Relaxed structures: BSiPN4

Biaxial strain was applied to BSiPN4 in the (10-10) plane. Positive strain is tensile. The atoms and the rest of the lattice relaxed, so that the only stress is the imposed one.

BSiPN4 (R3), relaxed in optPBE-vdW (VASP):
{"group": "R3", "cell": {"a": 4.612, "c": 13.638}, "sites": [["B", "3a", 0, 0, 0.387], ["N", "3a", 0, 0, 0.8801], ["N", "9b", 0.0117, 0.3209, 0.3848], ["P", "3a", 0, 0, 0.7676], ["Si", "3a", 0, 0, 0]]}

BSiPN4 (R3), relaxed in PBEsol+D3 (SIESTA):
{"group": "R3", "cell": {"a": 4.6, "c": 13.638}, "sites": [["B", "3a", 0, 0, 0.6131], ["N", "3a", 0, 0, 0.1196], ["N", "9b", 0.0234, 0.3455, 0.2821], ["P", "3a", 0, 0, 0.2323], ["Si", "3a", 0, 0, 0.9997]]}

BSiPN4 (R3), +1.5% biaxial strain in the (10-10) plane, relaxed in r2SCAN (our DFT code):
7
Lattice="2.3238 -4.5867 1.3189 -2.3238 -4.5867 1.3189 0 -4.5814 -2.6193" pbc="T T T"
N -0.699 -8.457 -1.256
B -0.001 -8.43 0.013
P 0.001 -3.19 0.003
N 0.017 -1.653 0.001
Si 0.003 -0.011 0
N 1.459 -8.46 0.055
N -0.78 -8.463 1.235

BSiPN4 (R3), +1.5% biaxial strain in the (10-10) plane, relaxed in PBEsol (our DFT code):
7
Lattice="2.3292 -4.605 1.3222 -2.3293 -4.605 1.3222 0 -4.5989 -2.6234" pbc="T T T"
N -0.7 -8.49 -1.255
B -0.001 -8.464 0.015
P 0.002 -3.202 0.004
N 0.018 -1.659 0.001
Si 0.004 -0.01 0
N 1.46 -8.493 0.057
N -0.782 -8.498 1.237

BSiPN4 (R3), +1.5% biaxial strain in the (10-10) plane, relaxed in optPBE-vdW (VASP):
7
Lattice="2.3404 -4.616 1.3288 -2.3405 -4.616 1.3288 0 -4.6104 -2.6382" pbc="T T T"
N -0.703 -8.511 -1.263
B -0.001 -8.483 0.014
P 0.001 -3.208 0.004
N 0.017 -1.664 0.002
Si 0.003 -0.011 0
N 1.467 -8.514 0.056
N -0.785 -8.518 1.242

BSiPN4 (R3), +1.5% biaxial strain in the (10-10) plane, relaxed in r2SCAN+D4 (our DFT code):
7
Lattice="2.3202 -4.5763 1.3172 -2.3203 -4.5763 1.3172 0 -4.5706 -2.6146" pbc="T T T"
N -0.699 -8.437 -1.253
B -0.001 -8.411 0.014
P 0.001 -3.183 0.004
N 0.018 -1.648 0.002
Si 0.003 -0.01 0
N 1.457 -8.44 0.056
N -0.779 -8.445 1.234

BSiPN4 (R3), +1.5% biaxial strain in the (10-10) plane, relaxed in PBEsol+D3 (SIESTA):
7
Lattice="2.3347 -4.6168 1.3274 -2.3348 -4.6168 1.3275 0.0001 -4.6093 -2.6288" pbc="T T T"
N -0.705 -8.512 -1.256
B -0.001 -8.485 0.018
P 0.001 -3.207 0.005
N 0.021 -1.659 0.003
N 1.465 -8.516 0.059
N -0.784 -8.523 1.246
Si -2.331 -4.624 1.327

BSiPN4 (R3), +3% biaxial strain in the (10-10) plane, relaxed in r2SCAN (our DFT code):
7
Lattice="2.3581 -4.6556 1.3151 -2.3581 -4.6556 1.3151 0 -4.6469 -2.5996" pbc="T T T"
N -0.713 -8.58 -1.242
B -0.001 -8.553 0.022
P 0.002 -3.229 0.005
N 0.027 -1.681 0.002
Si 0.005 -0.021 0
N 1.476 -8.583 0.061
N -0.796 -8.588 1.238

BSiPN4 (R3), +3% biaxial strain in the (10-10) plane, relaxed in PBEsol (our DFT code):
7
Lattice="2.3636 -4.6743 1.3184 -2.3637 -4.6743 1.3185 0 -4.6644 -2.6021" pbc="T T T"
N -0.714 -8.613 -1.24
B 0 -8.588 0.025
P 0.003 -3.241 0.006
N 0.027 -1.687 0.002
Si 0.006 -0.021 0
N 1.476 -8.617 0.064
N -0.798 -8.622 1.241

BSiPN4 (R3), +3% biaxial strain in the (10-10) plane, relaxed in optPBE-vdW (VASP):
7
Lattice="2.375 -4.6854 1.3256 -2.375 -4.6854 1.3256 0 -4.6761 -2.6183" pbc="T T T"
N -0.716 -8.635 -1.249
B -0.001 -8.607 0.023
P 0.002 -3.248 0.005
N 0.026 -1.692 0.002
Si 0.005 -0.022 0
N 1.484 -8.638 0.063
N -0.8 -8.643 1.246

BSiPN4 (R3), +3% biaxial strain in the (10-10) plane, relaxed in r2SCAN+D4 (our DFT code):
7
Lattice="2.3545 -4.6451 1.3135 -2.3545 -4.6451 1.3135 0 -4.6359 -2.5947" pbc="T T T"
N -0.712 -8.56 -1.239
B -0.001 -8.534 0.023
P 0.002 -3.222 0.005
N 0.028 -1.676 0.002
Si 0.005 -0.02 0
N 1.473 -8.564 0.062
N -0.795 -8.569 1.238

BSiPN4 (R3), +3% biaxial strain in the (10-10) plane, relaxed in PBEsol+D3 (SIESTA):
7
Lattice="2.3693 -4.6863 1.3245 -2.3692 -4.6863 1.3244 -0.0001 -4.6748 -2.6084" pbc="T T T"
N -0.72 -8.635 -1.241
B 0 -8.609 0.028
P 0.002 -3.247 0.007
N 0.031 -1.687 0.003
Si 0.006 -0.019 0
N 1.481 -8.641 0.066
N -0.8 -8.648 1.251

BSiPN4 (R3), +4.5% biaxial strain in the (10-10) plane, relaxed in r2SCAN (our DFT code):
7
Lattice="2.3925 -4.7244 1.3121 -2.3925 -4.7244 1.3121 -0.0001 -4.7126 -2.5824" pbc="T T T"
N -0.724 -8.703 -1.23
B -0.001 -8.676 0.03
P 0.002 -3.269 0.006
N 0.033 -1.709 0.002
Si 0.006 -0.031 0.001
N 1.493 -8.707 0.066
N -0.809 -8.712 1.242

BSiPN4 (R3), +4.5% biaxial strain in the (10-10) plane, relaxed in PBEsol (our DFT code):
7
Lattice="2.3981 -4.7434 1.3153 -2.3981 -4.7434 1.3153 0 -4.7301 -2.5836" pbc="T T T"
N -0.726 -8.736 -1.227
B 0 -8.711 0.034
P 0.003 -3.281 0.007
N 0.034 -1.715 0.003
Si 0.008 -0.031 0.001
N 1.493 -8.741 0.07
N -0.812 -8.747 1.245

BSiPN4 (R3), +4.5% biaxial strain in the (10-10) plane, relaxed in optPBE-vdW (VASP):
7
Lattice="2.4096 -4.7547 1.3229 -2.4096 -4.7547 1.3229 -0.0001 -4.7422 -2.6012" pbc="T T T"
N -0.727 -8.759 -1.236
B 0 -8.731 0.032
P 0.001 -3.287 0.007
N 0.031 -1.72 0.003
Si 0.005 -0.032 0.001
N 1.502 -8.763 0.069
N -0.813 -8.767 1.25

BSiPN4 (R3), +4.5% biaxial strain in the (10-10) plane, relaxed in r2SCAN+D4 (our DFT code):
7
Lattice="2.3888 -4.7137 1.3105 -2.3888 -4.7137 1.3105 -0.0001 -4.7015 -2.5774" pbc="T T T"
N -0.724 -8.683 -1.227
B -0.001 -8.656 0.031
P 0.002 -3.262 0.007
N 0.034 -1.704 0.003
Si 0.006 -0.03 0.001
N 1.491 -8.687 0.067
N -0.809 -8.692 1.241

BSiPN4 (R3), +4.5% biaxial strain in the (10-10) plane, relaxed in PBEsol+D3 (SIESTA):
7
Lattice="2.4038 -4.7557 1.3225 -2.4037 -4.7557 1.3223 -0.0001 -4.7405 -2.5903" pbc="T T T"
N -0.731 -8.759 -1.228
B 0.001 -8.733 0.038
P 0.003 -3.286 0.009
N 0.037 -1.716 0.004
Si 0.007 -0.029 0.001
N 1.498 -8.765 0.073
N -0.814 -8.772 1.256

BSiPN4 (R3), +4.5% biaxial strain in the (10-10) plane, other dimensions held, relaxed in r2SCAN (our DFT code):
7
Lattice="2.3925 -4.7204 1.3218 -2.3925 -4.7204 1.3218 0 -4.7204 -2.6436" pbc="T T T"
N -0.718 -8.71 -1.276
B 0 -8.677 0.003
N 1.497 -8.708 0.044
P 0.001 -3.271 -0.003
N 0.02 -1.709 -0.003
Si 0.003 -0.025 0.002
N -0.803 -8.706 1.233

BSiPN4 (R3), +4.5% biaxial strain in the (10-10) plane, other dimensions held, relaxed in PBEsol (our DFT code):
7
Lattice="2.3981 -4.739 1.3249 -2.3981 -4.739 1.3249 0 -4.739 -2.6498" pbc="T T T"
N -0.719 -8.744 -1.277
B 0.001 -8.712 0.003
N 1.498 -8.742 0.044
P 0.001 -3.284 -0.004
N 0.02 -1.715 -0.003
Si 0.004 -0.025 0.002
N -0.805 -8.74 1.234

BSiPN4 (R3), +4.5% biaxial strain in the (10-10) plane, other dimensions held, relaxed in optPBE-vdW (VASP):
7
Lattice="2.4096 -4.7505 1.3313 -2.4096 -4.7505 1.3313 0 -4.7505 -2.6626" pbc="T T T"
N -0.721 -8.767 -1.283
N 1.506 -8.764 0.044
B 0 -8.732 0.003
P 0 -3.29 -0.004
N 0.019 -1.72 -0.002
Si 0.003 -0.026 0.002
N -0.807 -8.762 1.239

BSiPN4 (R3), +4.5% biaxial strain in the (10-10) plane, other dimensions held, relaxed in r2SCAN+D4 (our DFT code):
7
Lattice="2.3888 -4.7096 1.3198 -2.3888 -4.7096 1.3198 0 -4.7096 -2.6396" pbc="T T T"
N -0.718 -8.691 -1.274
B 0 -8.657 0.003
N 1.495 -8.688 0.043
P 0.001 -3.265 -0.003
N 0.021 -1.704 -0.003
Si 0.004 -0.024 0.002
N -0.803 -8.686 1.231

BSiPN4 (R3), +4.5% biaxial strain in the (10-10) plane, other dimensions held, relaxed in PBEsol+D3 (SIESTA):
7
Lattice="2.4038 -4.7507 1.328 -2.4038 -4.7507 1.328 0 -4.7507 -2.6561" pbc="T T T"
N -0.724 -8.769 -1.281
N 1.503 -8.766 0.043
B 0.001 -8.734 0.003
P 0.001 -3.289 -0.004
N 0.022 -1.716 -0.003
Si 0.005 -0.023 0.002
N -0.807 -8.764 1.239
